Relaxed structures: KScS2

Films of KScS2 with (11-20) faces were cut to different thicknesses. Each has the bulk's composition, and bare surfaces. The in-plane lattice was held at the bulk's, and all atoms relaxed.

KScS2 (R-3m), relaxed in HSE06:
{"group": "R-3m", "cell": {"a": 3.824, "c": 21.799}, "sites": [["K", "3a", 0, 0, 0], ["S", "6c", 0, 0, 0.2307], ["Sc", "3b", 0, 0, 0.5]]}

The (11-20) surface of KScS2 (R-3m), 3.8 Å film, relaxed in HSE06:
8
Lattice="7.5933 -0.0006 0 -1.9256 6.3379 0 0 0 14.8912" pbc="T T F"
K -0.963 3.169 6.219
S 1.901 1.249 6.38
S 3.766 5.088 6.38
Sc 3.797 0 7.332
Sc 2.834 3.169 7.559
S 4.729 1.919 8.511
S 0.938 4.418 8.511
K 0 0 8.672

The (11-20) surface of KScS2 (R-3m), 3.8 Å film, relaxed in PBEsol:
8
Lattice="7.5116 -0.0001 0 -1.9045 6.2684 0 0 0 14.8912" pbc="T T F"
K -0.952 3.134 6.234
S 1.86 1.243 6.386
S 3.747 5.025 6.386
Sc 3.756 0 7.315
Sc 2.804 3.134 7.576
S 4.699 1.891 8.505
S 0.908 4.377 8.505
K 0 0 8.657

The (11-20) surface of KScS2 (R-3m), 3.8 Å film, relaxed in r2SCAN:
8
Lattice="7.5836 -0.005 0 -1.9268 6.3417 0 0 0 14.8912" pbc="T T F"
K -0.963 3.171 6.21
S 1.891 1.25 6.377
S 3.766 5.086 6.377
Sc 3.792 -0.002 7.329
Sc 2.828 3.168 7.563
S 4.729 1.916 8.514
S 0.928 4.421 8.514
K 0 0 8.681

The (11-20) surface of KScS2 (R-3m), 5.7 Å film, relaxed in HSE06:
12
Lattice="7.5933 -0.0006 0 -1.9256 6.3379 0 0 0 16.7823" pbc="T T F"
K -0.963 3.169 6.075
S 1.993 1.553 6.42
S 3.674 4.784 6.42
Sc 3.797 0 6.81
K 0 0 8.391
S 4.923 1.604 8.391
Sc 2.834 3.169 8.391
S 0.744 4.734 8.391
Sc 3.797 0 9.972
S 1.993 1.553 10.363
S 3.674 4.784 10.363
K -0.963 3.169 10.707

The (11-20) surface of KScS2 (R-3m), 5.7 Å film, relaxed in PBEsol:
12
Lattice="7.5116 -0.0001 0 -1.9045 6.2684 0 0 0 16.7823" pbc="T T F"
K -0.952 3.134 6.119
S 1.954 1.551 6.442
S 3.654 4.717 6.442
Sc 3.756 0 6.815
K 0 0 8.391
S 4.88 1.581 8.391
Sc 2.804 3.134 8.391
S 0.727 4.687 8.391
Sc 3.756 0 9.967
S 1.954 1.551 10.341
S 3.654 4.717 10.341
K -0.952 3.134 10.663

The (11-20) surface of KScS2 (R-3m), 5.7 Å film, relaxed in r2SCAN:
12
Lattice="7.5836 -0.005 0 -1.9268 6.3417 0 0 0 16.7823" pbc="T T F"
K -0.963 3.171 6.08
S 1.979 1.554 6.42
S 3.678 4.783 6.42
Sc 3.792 -0.002 6.806
K 0 0 8.391
S 4.921 1.601 8.391
Sc 2.828 3.168 8.391
S 0.736 4.736 8.391
Sc 3.792 -0.002 9.976
S 1.979 1.554 10.362
S 3.678 4.783 10.362
K -0.963 3.171 10.702

The (11-20) surface of KScS2 (R-3m), 7.6 Å film, relaxed in HSE06:
16
Lattice="7.5933 -0.0006 0 -1.9256 6.3379 0 0 0 18.6735" pbc="T T F"
K -0.963 3.169 6.107
S 2.007 1.527 6.336
S 3.661 4.81 6.336
Sc 3.797 0 6.997
Sc 2.834 3.169 8.062
K 0 0 8.172
S 4.867 1.602 8.468
S 0.801 4.735 8.468
S 1.764 1.566 10.205
S 3.904 4.771 10.205
K -0.963 3.169 10.501
Sc 3.797 0 10.612
Sc 2.834 3.169 11.677
S 4.623 1.641 12.338
S 1.044 4.696 12.338
K 0 0 12.566

The (11-20) surface of KScS2 (R-3m), 7.6 Å film, relaxed in PBEsol:
16
Lattice="7.5116 -0.0001 0 -1.9045 6.2684 0 0 0 18.6735" pbc="T T F"
K -0.952 3.134 6.175
S 1.967 1.522 6.374
S 3.64 4.746 6.374
Sc 3.756 0 7.004
Sc 2.804 3.134 8.103
K 0 0 8.188
S 4.826 1.57 8.491
S 0.781 4.698 8.491
S 1.733 1.564 10.183
S 3.874 4.704 10.183
K -0.952 3.134 10.485
Sc 3.756 0 10.57
Sc 2.804 3.134 11.669
S 4.592 1.612 12.299
S 1.015 4.657 12.299
K 0 0 12.498

The (11-20) surface of KScS2 (R-3m), 7.6 Å film, relaxed in r2SCAN:
16
Lattice="7.5836 -0.005 0 -1.9268 6.3417 0 0 0 18.6735" pbc="T T F"
K -0.963 3.171 6.114
S 1.993 1.528 6.336
S 3.664 4.809 6.336
Sc 3.792 -0.002 6.988
Sc 2.828 3.168 8.06
K 0 0 8.182
S 4.866 1.599 8.462
S 0.79 4.738 8.462
S 1.754 1.567 10.211
S 3.903 4.77 10.211
K -0.963 3.171 10.492
Sc 3.792 -0.002 10.614
Sc 2.828 3.168 11.686
S 4.627 1.638 12.338
S 1.029 4.698 12.338
K 0 0 12.559

The (11-20) surface of KScS2 (R-3m), 9.5 Å film, relaxed in HSE06:
20
Lattice="7.5933 -0.0006 0 -1.9256 6.3379 0 0 0 20.5647" pbc="T T F"
K -0.963 3.169 6.047
S 1.983 1.551 6.377
S 3.684 4.787 6.377
Sc 3.797 0 6.861
Sc 2.834 3.169 8.239
K 0 0 8.256
S 4.877 1.542 8.41
S 0.791 4.795 8.41
Sc 3.797 0 10.282
S 1.864 1.702 10.282
K -0.963 3.169 10.282
S 3.803 4.635 10.282
S 4.877 1.542 12.155
S 0.791 4.795 12.155
K 0 0 12.309
Sc 2.834 3.169 12.325
Sc 3.797 0 13.704
S 1.983 1.551 14.188
S 3.684 4.787 14.188
K -0.963 3.169 14.518

The (11-20) surface of KScS2 (R-3m), 9.5 Å film, relaxed in PBEsol:
20
Lattice="7.5116 -0.0001 0 -1.9045 6.2684 0 0 0 20.5647" pbc="T T F"
K -0.952 3.134 6.119
S 1.943 1.543 6.419
S 3.664 4.725 6.419
Sc 3.756 0 6.882
K 0 0 8.288
Sc 2.804 3.134 8.265
S 4.833 1.522 8.434
S 0.774 4.746 8.434
Sc 3.756 0 10.282
S 1.827 1.688 10.282
K -0.952 3.134 10.282
S 3.781 4.58 10.282
S 4.833 1.522 12.131
S 0.774 4.746 12.131
K 0 0 12.277
Sc 2.804 3.134 12.3
Sc 3.756 0 13.683
S 1.943 1.543 14.146
S 3.664 4.725 14.146
K -0.952 3.134 14.445

The (11-20) surface of KScS2 (R-3m), 9.5 Å film, relaxed in r2SCAN:
20
Lattice="7.5836 -0.005 0 -1.9268 6.3417 0 0 0 20.5647" pbc="T T F"
K -0.963 3.171 6.056
S 1.969 1.551 6.375
S 3.688 4.786 6.375
Sc 3.792 -0.002 6.852
Sc 2.828 3.168 8.233
K 0 0 8.266
S 4.874 1.539 8.406
S 0.782 4.797 8.406
Sc 3.792 -0.002 10.282
S 1.852 1.7 10.282
K -0.963 3.171 10.282
S 3.805 4.637 10.282
S 4.874 1.539 12.159
S 0.782 4.797 12.159
K 0 0 12.298
Sc 2.828 3.168 12.332
Sc 3.792 -0.002 13.713
S 1.969 1.551 14.19
S 3.688 4.786 14.19
K -0.963 3.171 14.509
